Relaxed structures: Al5As2Sb3

Biaxial strain was applied to Al5As2Sb3 in the (001) plane. Positive strain is tensile. Indices refer to the conventional cell of the ordered crystal (I-4m2). The atoms and the rest of the lattice relaxed, so that the only stress is the imposed one.

Al5As2Sb3 (I-4m2), relaxed in r2SCAN (VASP):
{"group": "I-4m2", "cell": {"a": 4.231, "c": 29.882}, "sites": [["Al", "2a", 0, 0, 0], ["Al", "4e", 0, 0, 0.197], ["Al", "4e", 0, 0, 0.3938], ["As", "4f", 0, 0.5, 0.1516], ["Sb", "2d", 0, 0.5, 0.75], ["Sb", "4f", 0, 0.5, 0.5531]]}

Al5As2Sb3 (I-4m2), relaxed in MS0 (VASP):
{"group": "I-4m2", "cell": {"a": 4.242, "c": 30.0}, "sites": [["Al", "2a", 0, 0, 0], ["Al", "4e", 0, 0, 0.1971], ["Al", "4e", 0, 0, 0.3939], ["As", "4f", 0, 0.5, 0.1515], ["Sb", "2d", 0, 0.5, 0.75], ["Sb", "4f", 0, 0.5, 0.553]]}

Al5As2Sb3 (I-4m2), -2% biaxial strain in the (001) plane, relaxed in r2SCAN (VASP):
{"group": "I-4m2", "cell": {"a": 4.147, "c": 30.442}, "sites": [["Al", "2a", 0, 0, 0], ["Al", "4e", 0, 0, 0.197], ["Al", "4e", 0, 0, 0.3939], ["As", "4f", 0, 0.5, 0.1515], ["Sb", "2d", 0, 0.5, 0.75], ["Sb", "4f", 0, 0.5, 0.553]]}

Al5As2Sb3 (I-4m2), -2% biaxial strain in the (001) plane, relaxed in PBEsol (VASP):
{"group": "I-4m2", "cell": {"a": 4.144, "c": 30.407}, "sites": [["Al", "2a", 0, 0, 0], ["Al", "4e", 0, 0, 0.197], ["Al", "4e", 0, 0, 0.3939], ["As", "4f", 0, 0.5, 0.1515], ["Sb", "2d", 0, 0.5, 0.75], ["Sb", "4f", 0, 0.5, 0.553]]}

Al5As2Sb3 (I-4m2), -2% biaxial strain in the (001) plane, relaxed in MS0 (VASP):
{"group": "I-4m2", "cell": {"a": 4.157, "c": 30.545}, "sites": [["Al", "2a", 0, 0, 0], ["Al", "4e", 0, 0, 0.197], ["Al", "4e", 0, 0, 0.394], ["As", "4f", 0, 0.5, 0.1515], ["Sb", "2d", 0, 0.5, 0.75], ["Sb", "4f", 0, 0.5, 0.5529]]}

Al5As2Sb3 (I-4m2), -1% biaxial strain in the (001) plane, relaxed in r2SCAN (VASP):
{"group": "I-4m2", "cell": {"a": 4.189, "c": 30.164}, "sites": [["Al", "2b", 0, 0, 0.5], ["Al", "4e", 0, 0, 0.1062], ["Al", "4e", 0, 0, 0.303], ["As", "4f", 0, 0.5, 0.6516], ["Sb", "2c", 0, 0.5, 0.25], ["Sb", "4f", 0, 0.5, 0.0531]]}

Al5As2Sb3 (I-4m2), -1% biaxial strain in the (001) plane, relaxed in PBEsol (VASP):
{"group": "I-4m2", "cell": {"a": 4.186, "c": 30.111}, "sites": [["Al", "2a", 0, 0, 0], ["Al", "4e", 0, 0, 0.197], ["Al", "4e", 0, 0, 0.3938], ["As", "4f", 0, 0.5, 0.1515], ["Sb", "2d", 0, 0.5, 0.75], ["Sb", "4f", 0, 0.5, 0.5531]]}

Al5As2Sb3 (I-4m2), -1% biaxial strain in the (001) plane, relaxed in MS0 (VASP):
{"group": "I-4m2", "cell": {"a": 4.199, "c": 30.274}, "sites": [["Al", "2a", 0, 0, 0], ["Al", "4e", 0, 0, 0.197], ["Al", "4e", 0, 0, 0.394], ["As", "4f", 0, 0.5, 0.1515], ["Sb", "2d", 0, 0.5, 0.75], ["Sb", "4f", 0, 0.5, 0.553]]}

Al5As2Sb3 (I-4m2), +1% biaxial strain in the (001) plane, relaxed in r2SCAN (VASP):
{"group": "I-4m2", "cell": {"a": 4.274, "c": 29.595}, "sites": [["Al", "2a", 0, 0, 0], ["Al", "4e", 0, 0, 0.197], ["Al", "4e", 0, 0, 0.3937], ["As", "4f", 0, 0.5, 0.1516], ["Sb", "2d", 0, 0.5, 0.75], ["Sb", "4f", 0, 0.5, 0.5532]]}

Al5As2Sb3 (I-4m2), +1% biaxial strain in the (001) plane, relaxed in MS0 (VASP):
{"group": "I-4m2", "cell": {"a": 4.284, "c": 29.72}, "sites": [["Al", "2a", 0, 0, 0], ["Al", "4e", 0, 0, 0.1971], ["Al", "4e", 0, 0, 0.3939], ["As", "4f", 0, 0.5, 0.1516], ["Sb", "2d", 0, 0.5, 0.75], ["Sb", "4f", 0, 0.5, 0.5531]]}

Al5As2Sb3 (I-4m2), +2% biaxial strain in the (001) plane, relaxed in r2SCAN (VASP):
{"group": "I-4m2", "cell": {"a": 4.316, "c": 29.302}, "sites": [["Al", "2a", 0, 0, 0], ["Al", "4e", 0, 0, 0.197], ["Al", "4e", 0, 0, 0.3937], ["As", "4f", 0, 0.5, 0.1516], ["Sb", "2d", 0, 0.5, 0.75], ["Sb", "4f", 0, 0.5, 0.5532]]}

Al5As2Sb3 (I-4m2), +2% biaxial strain in the (001) plane, relaxed in PBEsol (VASP):
{"group": "I-4m2", "cell": {"a": 4.313, "c": 29.185}, "sites": [["Al", "2b", 0, 0, 0.5], ["Al", "4e", 0, 0, 0.1064], ["Al", "4e", 0, 0, 0.3031], ["As", "4f", 0, 0.5, 0.6516], ["Sb", "2c", 0, 0.5, 0.25], ["Sb", "4f", 0, 0.5, 0.0532]]}

Al5As2Sb3 (I-4m2), +2% biaxial strain in the (001) plane, relaxed in MS0 (VASP):
{"group": "I-4m2", "cell": {"a": 4.327, "c": 29.438}, "sites": [["Al", "2a", 0, 0, 0], ["Al", "4e", 0, 0, 0.1971], ["Al", "4e", 0, 0, 0.3939], ["As", "4f", 0, 0.5, 0.1516], ["Sb", "2d", 0, 0.5, 0.75], ["Sb", "4f", 0, 0.5, 0.5531]]}

Al5As2Sb3 (I-4m2), +2% biaxial strain in the (001) plane, other dimensions held, relaxed in r2SCAN (VASP):
{"group": "I-4m2", "cell": {"a": 4.316, "c": 29.882}, "sites": [["Al", "2b", 0, 0, 0.5], ["Al", "4e", 0, 0, 0.1062], ["Al", "4e", 0, 0, 0.3029], ["As", "4f", 0, 0.5, 0.6516], ["Sb", "2c", 0, 0.5, 0.25], ["Sb", "4f", 0, 0.5, 0.0531]]}

Al5As2Sb3 (I-4m2), +2% biaxial strain in the (001) plane, other dimensions held, relaxed in PBEsol (VASP):
{"group": "I-4m2", "cell": {"a": 4.313, "c": 29.81}, "sites": [["Al", "2a", 0, 0, 0], ["Al", "4e", 0, 0, 0.197], ["Al", "4e", 0, 0, 0.3938], ["As", "4f", 0, 0.5, 0.1516], ["Sb", "2d", 0, 0.5, 0.75], ["Sb", "4f", 0, 0.5, 0.5531]]}

Al5As2Sb3 (I-4m2), +2% biaxial strain in the (001) plane, other dimensions held, relaxed in MS0 (VASP):
{"group": "I-4m2", "cell": {"a": 4.327, "c": 30.0}, "sites": [["Al", "2a", 0, 0, 0], ["Al", "4e", 0, 0, 0.1971], ["Al", "4e", 0, 0, 0.394], ["As", "4f", 0, 0.5, 0.1515], ["Sb", "2d", 0, 0.5, 0.75], ["Sb", "4f", 0, 0.5, 0.553]]}
